Cd2MnZnS4 (Cm)

The starting structure is that of CdMnTe2 (R3m), with half of the Mn replaced by Zn and Te replaced by S in one ordered arrangement.

Method
PBE: plane-wave DFT (VASP), gave the structure
HSEsol: hybrid DFT (VASP), at the PBE geometry
PBEsol+U: plane-wave DFT (Quantum ESPRESSO; U = 3 eV on Mn 3d and 6 eV on Zn 3d with ortho-atomic projectors), at the PBE geometry

Computing times, on virtual CPUs of a shared server
Method | k-points | One run
PBE (VASP) | 6×6×4 | not given
PBEsol+U (Quantum ESPRESSO) | 6×6×4 | 7.1 min on 8 CPUs
r2SCAN (GPAW) | 6×6×4 | not given
HSEsol (VASP) | 4×4×2 | not given
One run is the wall time to compute the 8-atom cell from scratch, at fixed geometry with those k-points, plus any analysis of its bands, orbitals and charges, which differs between methods.

The formation energy's elemental references include antiferromagnetic fcc Mn and the S8 molecule. The spins were started parallel, and another order may lie lower.

Properties
Property | PBE | HSEsol | PBEsol+U
Band gap (eV) | 0.76 | 1.99 | 0.99
Formation energy (eV/atom) | −0.638 | n/a | n/a
Spin moment per atom (μB) | 0.63 | 0.62 | 0.62
Volume per atom (Å³) | 23.49 | n/a | n/a

In PBE the valence edge is mainly S p and Mn d; the conduction edge is mainly S s and Cd s.

Stability
At 0 K, the machine-learned potential MACE-MPA-0 finds no imaginary vibration in a supercell of 64 atoms.

Structure
data_Cd2MnZnS4
_symmetry_space_group_name_H-M 'Cm'
_symmetry_Int_Tables_number 8
_cell_length_a 13.45
_cell_length_b 4.045
_cell_length_c 7.014
_cell_angle_alpha 90
_cell_angle_beta 99.91
_cell_angle_gamma 90
loop_
_atom_site_label
_atom_site_fract_x
_atom_site_fract_y
_atom_site_fract_z
S1 0.8051 0 0.9401
S2 0.0709 0 0.6904
S3 0.3035 0 0.4298
S4 0.573 0 0.1917
Mn1 0.2516 0 0.7495
Zn1 0.7506 0 0.2491
Cd1 0.9985 0 0.0014
Cd2 0.4967 0 0.498